Relaxed structures: MgSiP2

In MgSiP2, every P atom was replaced by As or Sb. Each began in the structure of MgSiP2, and the atoms and the lattice relaxed within its symmetry.

MgSiAs2 (I-42d), held on the lattice of MgSiP2, relaxed in PBEsol (VASP):
{"group": "I-42d", "cell": {"a": 5.735, "c": 10.077}, "sites": [["As", "8d", 0.2182, 0.75, 0.625], ["Mg", "4a", 0, 0, 0], ["Si", "4b", 0, 0, 0.5]]}
